Relaxed structures: Pt7Cu

In Pt7Cu, every Cu atom was replaced by Sb or Au. Each began in the structure of Pt7Cu, and the atoms and the lattice relaxed within its symmetry.

Pt7Sb (Fm-3m), relaxed in PBE (Quantum ESPRESSO):
{"group": "Fm-3m", "cell": {"a": 8.04}, "sites": [["Pt", "4a", 0, 0, 0], ["Pt", "24d", 0, 0.25, 0.25], ["Sb", "4b", 0, 0, 0.5]]}

Pt7Au (Fm-3m), relaxed in PBE (Quantum ESPRESSO):
{"group": "Fm-3m", "cell": {"a": 7.97}, "sites": [["Au", "4b", 0, 0, 0.5], ["Pt", "4a", 0, 0, 0], ["Pt", "24d", 0, 0.25, 0.25]]}

Pt7Au (Fm-3m), held on the lattice of Pt7Cu, relaxed in PBE (Quantum ESPRESSO):
{"group": "Fm-3m", "cell": {"a": 7.857}, "sites": [["Au", "4b", 0, 0, 0.5], ["Pt", "4a", 0, 0, 0], ["Pt", "24d", 0, 0.25, 0.25]]}
